Relaxed structures: MgCd4SeTe4

Films of MgCd4SeTe4 with (010) faces were cut to different thicknesses. Each has the bulk's composition, and bare surfaces. Indices refer to the conventional cell of the ordered crystal (Cm). The in-plane lattice was held at the bulk's, and all atoms relaxed.

MgCd4SeTe4 (Cm), relaxed in HSE06:
{"group": "Cm", "cell": {"a": 15.141, "b": 4.572, "c": 11.183, "beta": 119.61}, "sites": [["Cd", "2a", 0.1017, 0.5, 0.3968], ["Cd", "2a", 0.1902, 0, 0.7997], ["Cd", "2a", 0.4078, 0, 0.6129], ["Cd", "2a", 0.4972, 0.5, 0.9863], ["Mg", "2a", 0.3029, 0.5, 0.204], ["Se", "2a", 0.4979, 0.5, 0.7477], ["Te", "2a", 0.1007, 0.5, 0.1428], ["Te", "2a", 0.2028, 0, 0.5545], ["Te", "2a", 0.2979, 0.5, 0.9512], ["Te", "2a", 0.4009, 0, 0.3541]]}

The (010) surface of MgCd4SeTe4 (Cm), 4.5 Å film, relaxed in HSE06:
20
Lattice="13.6755 0.0019 0 -3.0286 10.7641 0 0 0 15.2653" pbc="T T F"
Te 11.876 0.58 6.141
Te -0.162 4.922 6.192
Te 7.303 7.05 6.227
Te 1.362 9.292 6.225
Se 5.852 2.783 6.537
Cd 11.636 3.138 7.219
Cd -0.539 7.494 7.191
Mg 7.05 9.59 7.252
Cd 4.076 1.055 7.359
Cd 5.536 5.233 7.386
Cd 9.4 6.438 7.907
Cd -2.816 10.614 7.879
Mg 1.727 4.207 8.013
Cd 3.284 8.519 8.046
Cd 7.813 2.113 8.075
Se 11.176 8.166 8.728
Te 1.98 1.667 9.038
Te 9.714 3.911 9.041
Te 3.524 5.961 9.124
Te 5.162 10.305 9.073

The (010) surface of MgCd4SeTe4 (Cm), 4.5 Å film, relaxed in PBEsol:
20
Lattice="13.5403 -0.0001 0 -3.0003 10.6597 0 0 0 15.2653" pbc="T T F"
Te 11.767 0.578 6.124
Te -0.176 4.889 6.165
Te 7.226 6.968 6.218
Te 1.352 9.199 6.232
Se 5.786 2.756 6.525
Cd 11.526 3.108 7.22
Cd -0.54 7.426 7.204
Mg 6.989 9.493 7.286
Cd 4.039 1.038 7.382
Cd 5.482 5.179 7.409
Cd 9.309 6.368 7.883
Cd -2.788 10.509 7.857
Mg 1.719 4.163 7.979
Cd 3.256 8.437 8.045
Cd 7.731 2.096 8.061
Se 11.056 8.085 8.74
Te 1.956 1.638 9.047
Te 9.622 3.869 9.034
Te 3.496 5.908 9.142
Te 5.094 10.219 9.1

The (010) surface of MgCd4SeTe4 (Cm), 4.5 Å film, relaxed in r2SCAN:
20
Lattice="13.658 0.0059 0 -3.0216 10.7561 0 0 0 15.2653" pbc="T T F"
Te 11.856 0.586 6.13
Te -0.165 4.922 6.189
Te 7.291 7.045 6.222
Te 1.361 9.288 6.215
Se 5.84 2.786 6.536
Cd 11.624 3.137 7.229
Cd -0.533 7.492 7.199
Mg 7.05 9.583 7.261
Cd 4.078 1.05 7.374
Cd 5.536 5.232 7.405
Cd 9.396 6.431 7.891
Cd -2.804 10.607 7.86
Mg 1.732 4.202 8.005
Cd 3.284 8.512 8.036
Cd 7.807 2.117 8.066
Se 11.158 8.167 8.73
Te 1.973 1.664 9.044
Te 9.701 3.913 9.05
Te 3.516 5.961 9.135
Te 5.153 10.303 9.076

The (010) surface of MgCd4SeTe4 (Cm), 6.8 Å film, relaxed in HSE06:
30
Lattice="13.6755 0.0019 0 -3.0286 10.7641 0 0 0 17.5305" pbc="T T F"
Te 12.166 0.459 6.262
Te -0.016 4.907 6.312
Te 7.637 6.981 6.271
Te 1.476 9.197 6.281
Se 6.055 2.698 6.455
Cd 4.084 1.087 6.949
Cd 11.656 3.099 6.917
Cd 5.617 5.21 6.941
Mg 7.051 9.578 6.884
Cd -0.625 7.523 6.991
Te 2.054 1.72 8.765
Cd 7.302 2.261 8.765
Te 9.69 3.842 8.765
Mg 1.254 4.422 8.765
Te 3.617 5.951 8.765
Cd 8.958 6.623 8.765
Se 11.21 8.154 8.765
Cd 2.768 8.701 8.765
Te 5.168 10.286 8.765
Cd 10.395 10.744 8.765
Cd -0.625 7.523 10.54
Cd 4.084 1.087 10.582
Cd 11.656 3.099 10.614
Cd 5.617 5.21 10.589
Mg 7.051 9.578 10.646
Se 6.055 2.698 11.076
Te -0.016 4.907 11.219
Te 1.476 9.197 11.25
Te 12.166 0.459 11.268
Te 7.637 6.981 11.26

The (010) surface of MgCd4SeTe4 (Cm), 6.8 Å film, relaxed in PBEsol:
30
Lattice="13.5403 -0.0001 0 -3.0003 10.6597 0 0 0 17.5305" pbc="T T F"
Te 12.075 0.461 6.264
Te -0.027 4.868 6.305
Te 7.583 6.888 6.272
Te 1.466 9.101 6.293
Se 6.006 2.663 6.454
Mg 6.992 9.478 6.914
Cd 4.059 1.067 7.008
Cd 11.55 3.064 6.972
Cd 5.579 5.15 6.998
Cd -0.613 7.451 7.047
Te 2.014 1.699 8.765
Cd 7.205 2.247 8.765
Te 9.571 3.81 8.765
Mg 1.209 4.391 8.765
Te 3.572 5.905 8.765
Cd 8.844 6.565 8.765
Se 11.068 8.085 8.765
Cd 2.719 8.625 8.765
Te 5.089 10.199 8.765
Cd 10.263 10.649 8.765
Cd 4.059 1.067 10.523
Cd 5.579 5.15 10.533
Cd -0.613 7.451 10.484
Cd 11.55 3.064 10.558
Mg 6.992 9.478 10.616
Se 6.006 2.663 11.077
Te -0.027 4.868 11.226
Te 1.466 9.101 11.237
Te 12.075 0.461 11.267
Te 7.583 6.888 11.258

The (010) surface of MgCd4SeTe4 (Cm), 6.8 Å film, relaxed in r2SCAN:
30
Lattice="13.658 0.0059 0 -3.0216 10.7561 0 0 0 17.5305" pbc="T T F"
Te 12.153 0.464 6.251
Te -0.017 4.907 6.312
Te 7.636 6.975 6.259
Te 1.477 9.191 6.275
Se 6.052 2.693 6.45
Cd 11.65 3.098 6.941
Mg 7.046 9.572 6.881
Cd 4.089 1.083 6.975
Cd 5.63 5.203 6.966
Cd -0.617 7.518 7.015
Te 2.038 1.717 8.765
Cd 7.283 2.26 8.765
Te 9.666 3.847 8.765
Mg 1.255 4.422 8.765
Te 3.613 5.954 8.765
Cd 8.933 6.629 8.765
Se 11.182 8.16 8.765
Cd 2.754 8.705 8.765
Te 5.165 10.279 8.765
Cd 10.362 10.746 8.765
Cd -0.617 7.518 10.515
Cd 4.089 1.083 10.556
Cd 11.65 3.098 10.589
Cd 5.63 5.203 10.565
Mg 7.046 9.572 10.649
Se 6.052 2.693 11.081
Te -0.017 4.907 11.219
Te 12.153 0.464 11.279
Te 7.636 6.975 11.271
Te 1.477 9.191 11.256

The (010) surface of MgCd4SeTe4 (Cm), 9.1 Å film, relaxed in HSE06:
40
Lattice="13.6755 0.0019 0 -3.0286 10.7641 0 0 0 19.7958" pbc="T T F"
Te 12.166 0.473 6.21
Te -0.059 4.909 6.245
Te 7.615 6.997 6.191
Te 1.449 9.193 6.198
Se 6.063 2.695 6.436
Cd 11.694 3.077 7.041
Cd 5.683 5.196 7.04
Mg 7.139 9.562 7.034
Cd 4.154 1.046 7.061
Cd -0.557 7.497 7.127
Cd 2.906 8.641 8.531
Mg 1.343 4.361 8.561
Cd 9.076 6.591 8.552
Cd 10.54 10.716 8.582
Cd 7.382 2.241 8.656
Te 3.668 5.906 8.825
Te 2.147 1.692 8.869
Te 9.738 3.833 8.872
Se 11.269 8.133 8.865
Te 5.214 10.284 8.855
Se 5.945 2.75 10.931
Te -0.109 4.901 10.941
Te 7.471 7.075 10.927
Te 1.386 9.214 10.924
Te 12.02 0.525 10.97
Cd -0.97 7.622 11.14
Cd 3.752 1.208 11.244
Cd 5.217 5.333 11.214
Mg 6.666 9.744 11.235
Cd 11.258 3.26 11.265
Cd 7.795 2.116 12.669
Cd 9.478 6.429 12.735
Mg 1.815 4.179 12.762
Cd 3.342 8.458 12.755
Cd -2.669 10.577 12.756
Se 11.387 8.078 13.36
Te 2.291 1.614 13.605
Te 9.801 3.812 13.598
Te 3.814 5.855 13.586
Te 5.264 10.292 13.55

The (010) surface of MgCd4SeTe4 (Cm), 9.1 Å film, relaxed in PBEsol:
40
Lattice="13.5403 -0.0001 0 -3.0003 10.6597 0 0 0 19.7958" pbc="T T F"
Te 12.071 0.472 6.225
Te -0.089 4.876 6.228
Te 7.553 6.909 6.202
Te 1.435 9.1 6.225
Se 6.007 2.662 6.444
Cd 4.133 1.024 7.135
Cd 11.588 3.039 7.098
Cd 5.649 5.136 7.108
Mg 7.101 9.454 7.122
Cd -0.543 7.424 7.19
Mg 1.305 4.326 8.537
Cd 2.865 8.557 8.546
Cd 8.983 6.522 8.553
Cd 10.431 10.619 8.593
Cd 7.292 2.227 8.664
Te 3.628 5.854 8.847
Te 2.122 1.674 8.902
Te 9.63 3.794 8.89
Se 11.142 8.06 8.888
Te 5.136 10.196 8.89
Te 11.898 0.524 10.948
Se 5.872 2.73 10.908
Te -0.134 4.866 10.906
Te 7.392 7.004 10.894
Te 1.36 9.124 10.905
Cd -0.978 7.557 11.132
Cd 3.713 1.193 11.243
Cd 5.161 5.289 11.203
Cd 11.135 3.227 11.25
Mg 6.575 9.656 11.258
Cd 7.728 2.094 12.606
Mg 1.831 4.124 12.674
Cd 9.403 6.354 12.661
Cd 3.318 8.368 12.698
Cd -2.622 10.466 12.687
Se 11.277 7.992 13.352
Te 2.283 1.579 13.594
Te 9.706 3.77 13.571
Te 3.801 5.802 13.571
Te 5.181 10.206 13.567

The (010) surface of MgCd4SeTe4 (Cm), 9.1 Å film, relaxed in r2SCAN:
40
Lattice="13.658 0.0059 0 -3.0216 10.7561 0 0 0 19.7958" pbc="T T F"
Te 12.157 0.477 6.201
Te -0.066 4.91 6.247
Te 7.613 6.99 6.18
Te 1.447 9.188 6.188
Se 6.06 2.692 6.429
Mg 7.14 9.554 7.035
Cd 4.166 1.039 7.089
Cd 11.689 3.07 7.068
Cd 5.699 5.188 7.068
Cd -0.546 7.494 7.154
Cd 9.059 6.592 8.549
Cd 2.896 8.641 8.526
Mg 1.338 4.361 8.562
Cd 10.521 10.716 8.582
Cd 7.364 2.243 8.657
Te 3.662 5.907 8.825
Te 2.14 1.691 8.873
Te 9.717 3.835 8.879
Se 11.246 8.135 8.874
Te 5.208 10.28 8.851
Se 5.928 2.754 10.922
Te -0.11 4.899 10.945
Te 7.458 7.072 10.923
Te 1.378 9.211 10.917
Te 12.002 0.532 10.97
Cd -0.976 7.618 11.138
Cd 3.741 1.211 11.247
Cd 5.203 5.335 11.213
Mg 6.656 9.742 11.234
Cd 11.235 3.266 11.27
Cd 7.794 2.119 12.642
Cd 9.485 6.42 12.707
Cd 3.349 8.445 12.728
Cd -2.641 10.563 12.728
Mg 1.822 4.173 12.761
Se 11.379 8.073 13.367
Te 5.252 10.291 13.549
Te 2.295 1.609 13.616
Te 9.787 3.813 13.607
Te 3.817 5.852 13.595
